Relaxed structures: Ga6AlP3As4

In Ga6AlP3As4, one Ga atom in 18 (site 3 of 6) was replaced by Ti, Cd or Pb. All runs used one cell of 42 atoms, in which the atoms and the lattice relaxed.

Ga6AlP3As4 (Cm), relaxed in r2SCAN:
{"group": "Cm", "cell": {"a": 6.828, "b": 3.941, "c": 22.656, "beta": 95.76}, "sites": [["Al", "2a", 0.4285, 0, 0.2856], ["As", "2a", 0.034, 0, 0.1019], ["As", "2a", 0.1803, 0, 0.5408], ["As", "2a", 0.2494, 0.5, 0.2481], ["As", "2a", 0.4648, 0, 0.3945], ["Ga", "2a", 0.0722, 0.5, 0.7165], ["Ga", "2a", 0.1441, 0, 0.4324], ["Ga", "2a", 0.2131, 0.5, 0.1394], ["Ga", "2a", 0.285, 0, 0.8549], ["Ga", "2a", 0.3595, 0.5, 0.5784], ["Ga", "2a", 0.4977, 0.5, 0.9932], ["P", "2a", 0.1072, 0.5, 0.8215], ["P", "2a", 0.3199, 0, 0.9599], ["P", "2a", 0.3944, 0.5, 0.6831]]}

Ga6AlP3As4 (Cm), relaxed in PBEsol:
{"group": "Cm", "cell": {"a": 6.815, "b": 3.934, "c": 22.62, "beta": 95.76}, "sites": [["Al", "2a", 0.4285, 0, 0.2856], ["As", "2a", 0.0338, 0, 0.1015], ["As", "2a", 0.1803, 0, 0.541], ["As", "2a", 0.2493, 0.5, 0.2478], ["As", "2a", 0.4649, 0, 0.3947], ["Ga", "2a", 0.0722, 0.5, 0.7167], ["Ga", "2a", 0.1442, 0, 0.4326], ["Ga", "2a", 0.2131, 0.5, 0.1392], ["Ga", "2a", 0.285, 0, 0.8548], ["Ga", "2a", 0.3596, 0.5, 0.5787], ["Ga", "2a", 0.4976, 0.5, 0.9928], ["P", "2a", 0.1072, 0.5, 0.8215], ["P", "2a", 0.3198, 0, 0.9596], ["P", "2a", 0.3944, 0.5, 0.6834]]}

Ga6AlP3As4 (Cm), relaxed in r2SCAN+rVV10:
{"group": "Cm", "cell": {"a": 6.807, "b": 3.929, "c": 22.587, "beta": 95.76}, "sites": [["Al", "2a", 0.4285, 0, 0.2856], ["As", "2a", 0.0339, 0, 0.1018], ["As", "2a", 0.1803, 0, 0.5408], ["As", "2a", 0.2493, 0.5, 0.248], ["As", "2a", 0.4648, 0, 0.3945], ["Ga", "2a", 0.0722, 0.5, 0.7165], ["Ga", "2a", 0.1441, 0, 0.4324], ["Ga", "2a", 0.2131, 0.5, 0.1394], ["Ga", "2a", 0.285, 0, 0.8549], ["Ga", "2a", 0.3595, 0.5, 0.5784], ["Ga", "2a", 0.4977, 0.5, 0.9931], ["P", "2a", 0.1072, 0.5, 0.8215], ["P", "2a", 0.3199, 0, 0.9599], ["P", "2a", 0.3944, 0.5, 0.6831]]}

Ti substituting for Ga (site 3 of 6) in Ga6AlP3As4 (Cm), 1 in 18, spin-polarized, relaxed in r2SCAN:
42
Lattice="-5.9174 -3.4164 -0.0017 5.9181 -3.4175 0.0009 1.9775 1.1417 22.6323" pbc="T T T"
Ga -1.972 -3.417 0.161
Ga 1.974 -3.417 0.159
Ga 0 0.001 0.159
P -3.945 -2.277 0.91
P 0.001 -2.278 0.907
P 3.946 -2.279 0.911
Ga -3.945 -2.278 3.276
Ga 0 -2.278 3.271
Ga 3.945 -2.279 3.278
P 0 -4.554 4.028
P -1.97 -1.14 4.028
P 1.97 -1.14 4.029
Ga 0 -4.552 6.393
Ga -1.969 -1.141 6.393
Ga 1.969 -1.142 6.394
P -1.981 -3.422 7.143
P 1.98 -3.422 7.145
P 5.918 -3.409 7.146
Ga -1.989 -3.426 9.502
Ga 1.988 -3.427 9.505
Ga 5.917 -3.399 9.506
As -0.001 -2.279 10.298
As -3.945 -2.278 10.389
As 3.945 -2.278 10.39
Ti 0.005 -2.276 12.798
Ga -3.941 -2.277 12.859
Ga 3.948 -2.275 12.861
As 0.006 -4.562 13.744
As 3.943 -4.548 13.745
As 1.984 -1.133 13.75
Al 0.007 -4.564 16.203
Al 3.942 -4.547 16.203
Al 1.99 -1.129 16.206
As -1.959 -3.409 17.045
As 1.973 -3.41 17.046
As 0.006 -0.003 17.046
Ga -1.965 -3.412 19.496
Ga 1.977 -3.413 19.497
Ga 0.006 0.001 19.497
As -3.939 -2.274 20.338
As 0.006 -2.275 20.343
As 3.951 -2.275 20.339

Ti substituting for Ga (site 3 of 6) in Ga6AlP3As4 (Cm), 1 in 18, spin-polarized, relaxed in PBEsol:
42
Lattice="-5.9038 -3.4086 -0.0009 5.9037 -3.4083 0.0004 1.9705 1.1376 22.5953" pbc="T T T"
Ga -1.968 -3.408 0.169
Ga 1.969 -3.408 0.167
Ga 0.001 0.001 0.167
P -3.936 -2.272 0.914
P 0 -2.272 0.911
P 3.936 -2.272 0.915
Ga -3.936 -2.272 3.275
Ga 0.001 -2.272 3.27
Ga 3.936 -2.272 3.276
P 0 -4.542 4.022
P -1.966 -1.137 4.022
P 1.966 -1.137 4.022
Ga 0 -4.54 6.382
Ga -1.964 -1.138 6.382
Ga 1.964 -1.138 6.382
P -1.975 -3.413 7.128
P 1.975 -3.413 7.128
P 5.904 -3.4 7.129
Ga -1.985 -3.418 9.482
Ga 1.985 -3.418 9.482
Ga 5.904 -3.388 9.483
As 0 -2.272 10.282
As -3.936 -2.273 10.368
As 3.935 -2.272 10.369
Ga -3.935 -2.273 12.833
Ti 0.001 -2.272 12.763
Ga 3.936 -2.271 12.834
As 0.001 -4.532 13.716
As -1.957 -1.141 13.716
As 1.958 -1.142 13.718
Al 0.003 -4.553 16.174
Al 3.93 -4.538 16.174
Al 1.98 -1.129 16.175
As -1.959 -3.404 17.023
As 1.966 -3.404 17.023
As 0.003 -0.004 17.023
Ga -1.964 -3.406 19.469
Ga 1.97 -3.406 19.47
Ga 0.003 0 19.47
As -3.933 -2.271 20.313
As 0.002 -2.271 20.318
As 3.939 -2.271 20.314

Ti substituting for Ga (site 3 of 6) in Ga6AlP3As4 (Cm), 1 in 18, spin-polarized, relaxed in r2SCAN+rVV10:
42
Lattice="-5.8987 -3.4056 -0.0018 5.8993 -3.4067 0.0009 1.9714 1.1382 22.565" pbc="T T T"
Ga -1.966 -3.406 0.161
Ga 1.968 -3.406 0.159
Ga 0 0.001 0.159
P -3.933 -2.27 0.907
P 0.001 -2.27 0.904
P 3.933 -2.271 0.909
Ga -3.933 -2.27 3.267
Ga 0 -2.271 3.262
Ga 3.933 -2.271 3.269
P 0 -4.539 4.015
P -1.964 -1.137 4.015
P 1.964 -1.137 4.016
Ga 0 -4.537 6.374
Ga -1.963 -1.138 6.374
Ga 1.962 -1.138 6.375
P -1.975 -3.411 7.121
P 1.974 -3.411 7.123
P 5.899 -3.398 7.124
Ga -1.983 -3.416 9.473
Ga 1.983 -3.416 9.476
Ga 5.899 -3.387 9.477
As -0.001 -2.272 10.264
As -3.932 -2.271 10.358
As 3.932 -2.271 10.36
Ga -3.928 -2.27 12.818
Ti 0.005 -2.268 12.756
Ga 3.936 -2.268 12.82
As 0.006 -4.547 13.702
As 3.931 -4.534 13.703
As 1.977 -1.129 13.708
Al 0.007 -4.549 16.154
Al 3.929 -4.532 16.155
Al 1.984 -1.126 16.158
As -1.953 -3.398 16.997
As 1.967 -3.399 16.998
As 0.006 -0.003 16.998
Ga -1.958 -3.401 19.44
Ga 1.971 -3.402 19.44
Ga 0.006 0.002 19.44
As -3.927 -2.267 20.279
As 0.006 -2.267 20.285
As 3.939 -2.268 20.28

Cd substituting for Ga (site 3 of 6) in Ga6AlP3As4 (Cm), 1 in 18, relaxed in r2SCAN:
42
Lattice="-5.9261 -3.4214 0.014 5.9274 -3.4237 -0.007 1.9352 1.1173 22.63" pbc="T T T"
Ga -1.981 -3.426 0.176
Ga 1.973 -3.425 0.157
Ga -0.004 -0.002 0.157
P 1.972 -5.705 0.911
P -0.001 -2.283 0.904
P 3.949 -2.286 0.904
Ga 1.972 -5.706 3.28
Ga -0.003 -2.283 3.272
Ga 3.948 -2.286 3.273
P -0.002 -4.56 4.025
P -1.974 -1.145 4.025
P 1.972 -1.143 4.018
Ga -0.003 -4.558 6.396
Ga -1.973 -1.147 6.396
Ga 1.967 -1.146 6.391
P -1.987 -3.429 7.145
P 1.987 -3.431 7.131
P 5.925 -3.41 7.124
Ga -1.989 -3.43 9.521
Ga 1.972 -3.431 9.502
Ga 5.919 -3.423 9.495
As 0.001 -2.281 10.259
As 1.969 -5.706 10.391
As 3.946 -2.288 10.384
Cd -0.028 -2.298 12.831
Ga 1.947 -5.718 12.862
Ga 3.925 -2.301 12.855
As -0.017 -4.684 13.775
As 3.839 -4.519 13.768
As 2.058 -1.094 13.763
Al -0.042 -4.618 16.211
Al 3.884 -4.574 16.204
Al 1.949 -1.156 16.205
As -2.002 -3.438 17.058
As 1.918 -3.439 17.06
As -0.043 -0.043 17.06
Ga -2.015 -3.445 19.507
Ga 1.925 -3.444 19.504
Ga -0.044 -0.033 19.504
As -3.993 -2.305 20.349
As 3.91 -2.307 20.335
As -0.043 -2.307 20.359

Cd substituting for Ga (site 3 of 6) in Ga6AlP3As4 (Cm), 1 in 18, relaxed in PBEsol:
42
Lattice="-5.9144 -3.4147 0.0095 5.9149 -3.4155 -0.0048 1.9441 1.1224 22.5841" pbc="T T T"
Ga -1.976 -3.417 0.182
Ga 1.97 -3.417 0.164
Ga 5.913 -3.416 0.159
P 1.969 -5.692 0.913
P 0 -2.277 0.906
P 3.942 -2.28 0.908
Ga 1.967 -5.693 3.277
Ga -0.002 -2.278 3.267
Ga 3.94 -2.28 3.272
P -0.003 -4.55 4.015
P -1.97 -1.143 4.015
P 1.967 -1.141 4.01
Ga -0.004 -4.549 6.381
Ga -1.97 -1.145 6.381
Ga 1.962 -1.144 6.378
P -1.985 -3.423 7.122
P 1.98 -3.424 7.112
P 5.912 -3.404 7.107
Ga -1.983 -3.421 9.49
Ga 1.968 -3.422 9.478
Ga 5.907 -3.416 9.473
As -0.002 -2.278 10.247
As 1.965 -5.694 10.363
As 3.938 -2.282 10.358
Ga 1.952 -5.701 12.827
Cd -0.018 -2.287 12.805
Ga 3.926 -2.289 12.822
As -0.012 -4.663 13.734
As 3.842 -4.51 13.729
As 2.051 -1.093 13.726
Al -0.027 -4.599 16.171
Al 3.891 -4.555 16.166
Al 1.964 -1.143 16.166
As -1.982 -3.421 17.026
As 1.928 -3.421 17.027
As -0.027 -0.035 17.027
Ga -1.994 -3.428 19.468
Ga 1.937 -3.427 19.466
Ga -0.028 -0.024 19.466
As -3.97 -2.292 20.309
As -0.028 -2.293 20.324
As 3.917 -2.292 20.3

Cd substituting for Ga (site 3 of 6) in Ga6AlP3As4 (Cm), 1 in 18, relaxed in r2SCAN+rVV10:
42
Lattice="-5.9072 -3.4105 0.0149 5.9084 -3.4126 -0.0075 1.9263 1.1122 22.558" pbc="T T T"
Ga -1.976 -3.415 0.177
Ga 1.966 -3.415 0.157
Ga -0.004 -0.002 0.157
P 1.966 -5.687 0.908
P -0.001 -2.275 0.901
P 3.936 -2.279 0.901
Ga 1.965 -5.688 3.271
Ga -0.003 -2.276 3.262
Ga 3.935 -2.279 3.264
P -0.002 -4.545 4.012
P -1.968 -1.141 4.012
P 1.965 -1.14 4.005
Ga -0.004 -4.543 6.377
Ga -1.966 -1.144 6.377
Ga 1.96 -1.143 6.372
P -1.981 -3.419 7.123
P 1.981 -3.421 7.108
P 5.906 -3.399 7.1
Ga -1.983 -3.419 9.491
Ga 1.966 -3.42 9.471
Ga 5.899 -3.412 9.464
As 0.001 -2.274 10.227
As 3.934 -2.281 10.35
As 1.963 -5.688 10.357
Ga 1.939 -5.701 12.817
Cd -0.029 -2.291 12.789
Ga 3.911 -2.295 12.81
As -0.018 -4.669 13.729
As 3.825 -4.506 13.722
As 2.05 -1.091 13.717
Al -0.045 -4.605 16.16
Al 3.868 -4.561 16.152
Al 1.94 -1.155 16.152
As -1.999 -3.429 17.006
As 1.908 -3.429 17.008
As -0.046 -0.045 17.008
Ga -2.012 -3.436 19.446
Ga 1.916 -3.435 19.443
Ga -0.047 -0.035 19.443
As -3.983 -2.299 20.286
As -0.047 -2.301 20.297
As 3.894 -2.301 20.271

Pb substituting for Ga (site 3 of 6) in Ga6AlP3As4 (Cm), 1 in 18, relaxed in r2SCAN:
42
Lattice="-5.947 -3.4335 -0.0117 5.9478 -3.4348 0.0058 2.0157 1.1638 22.768" pbc="T T T"
Ga -1.978 -3.432 0.179
Ga 1.988 -3.433 0.168
Ga 5.952 -3.431 0.173
P 1.985 -5.721 0.918
P 0.007 -2.286 0.907
P 3.969 -2.29 0.924
Ga 1.982 -5.722 3.286
Ga 0.002 -2.288 3.27
Ga 3.966 -2.291 3.292
P -0.001 -4.572 4.027
P -1.977 -1.149 4.027
P 1.976 -1.149 4.032
Ga 0.003 -4.568 6.393
Ga -1.972 -1.148 6.393
Ga 1.976 -1.149 6.396
P -2 -3.444 7.136
P 2.003 -3.443 7.147
P 5.951 -3.413 7.153
Ga -2.029 -3.461 9.494
Ga 2.01 -3.461 9.506
Ga 5.938 -3.399 9.512
As -0.015 -2.298 10.147
As -3.972 -2.296 10.426
As 3.955 -2.293 10.438
Ga -3.935 -2.279 12.902
Pb 0.049 -2.261 12.897
Ga 3.989 -2.27 12.914
As 0.029 -4.784 13.892
As 3.802 -4.452 13.898
As 2.223 -1.006 13.932
Al 0.033 -4.59 16.345
Al 3.972 -4.546 16.35
Al 2.046 -1.108 16.372
As -1.926 -3.402 17.186
As 1.998 -3.407 17.184
As 0.032 -0.001 17.184
Ga -1.931 -3.404 19.645
Ga 2.014 -3.407 19.647
Ga 0.039 0.013 19.647
As -3.927 -2.267 20.467
As 0.04 -2.266 20.5
As 4.004 -2.268 20.479

Pb substituting for Ga (site 3 of 6) in Ga6AlP3As4 (Cm), 1 in 18, relaxed in PBEsol:
42
Lattice="-5.9496 -3.435 -0.0027 5.9506 -3.4367 0.0013 1.9909 1.1495 22.6367" pbc="T T T"
Ga -1.982 -3.435 0.211
Ga 1.986 -3.436 0.194
Ga 5.952 -3.434 0.195
P 1.983 -5.724 0.922
P 0.005 -2.288 0.912
P 3.968 -2.293 0.923
Ga 1.982 -5.726 3.288
Ga 0.002 -2.289 3.275
Ga 3.967 -2.293 3.29
P 0 -4.575 4.002
P -1.979 -1.149 4.002
P 1.98 -1.148 4.004
Ga 0.002 -4.572 6.358
Ga -1.974 -1.148 6.358
Ga 1.978 -1.149 6.359
P -1.994 -3.442 7.09
P 1.999 -3.442 7.091
P 5.953 -3.421 7.092
Ga -2.016 -3.455 9.437
Ga 2.013 -3.456 9.438
Ga 5.948 -3.402 9.44
As -0.002 -2.292 10.136
As -3.969 -2.292 10.343
As 3.964 -2.292 10.346
Ga -3.96 -2.289 12.794
Ga 3.972 -2.286 12.796
Pb 0.011 -2.284 12.854
As 0.007 -4.81 13.802
As 3.772 -4.461 13.804
As 2.195 -1.023 13.812
Al 0.007 -4.609 16.259
Al 3.947 -4.562 16.261
Al 2.017 -1.126 16.266
As -1.955 -3.42 17.088
As 1.971 -3.421 17.088
As 0.006 -0.019 17.088
Ga -1.964 -3.425 19.553
Ga 1.984 -3.426 19.554
Ga 0.009 -0.006 19.554
As -3.958 -2.284 20.367
As 0.009 -2.286 20.397
As 3.976 -2.286 20.37

Pb substituting for Ga (site 3 of 6) in Ga6AlP3As4 (Cm), 1 in 18, relaxed in r2SCAN+rVV10:
42
Lattice="-5.9271 -3.422 -0.0157 5.927 -3.4218 0.0079 2.0206 1.1666 22.7004" pbc="T T T"
Ga -1.97 -3.419 0.177
Ga 1.983 -3.42 0.167
Ga 5.932 -3.417 0.175
P 1.978 -5.7 0.915
P 0.008 -2.277 0.903
P 3.956 -2.281 0.923
Ga 1.974 -5.702 3.277
Ga 0.002 -2.28 3.259
Ga 3.952 -2.283 3.285
P -0.002 -4.556 4.014
P -1.971 -1.146 4.014
P 1.969 -1.145 4.02
Ga 0.002 -4.551 6.373
Ga -1.964 -1.144 6.373
Ga 1.968 -1.145 6.378
P -1.995 -3.433 7.112
P 1.995 -3.431 7.126
P 5.929 -3.4 7.134
Ga -2.027 -3.452 9.462
Ga 2.001 -3.45 9.478
Ga 5.915 -3.386 9.486
As -0.02 -2.293 10.111
As -3.961 -2.29 10.393
As 3.939 -2.285 10.408
Ga -3.911 -2.264 12.856
Ga 3.986 -2.255 12.872
Pb 0.067 -2.243 12.851
As 0.038 -4.756 13.845
As 3.802 -4.433 13.853
As 2.231 -0.993 13.895
Al 0.044 -4.564 16.291
Al 3.972 -4.524 16.299
Al 2.051 -1.097 16.326
As -1.907 -3.382 17.136
As 2.004 -3.388 17.133
As 0.043 0.008 17.133
Ga -1.91 -3.384 19.586
Ga 2.02 -3.387 19.588
Ga 0.052 0.021 19.588
As -3.9 -2.251 20.404
As 0.054 -2.25 20.439
As 4.003 -2.252 20.419
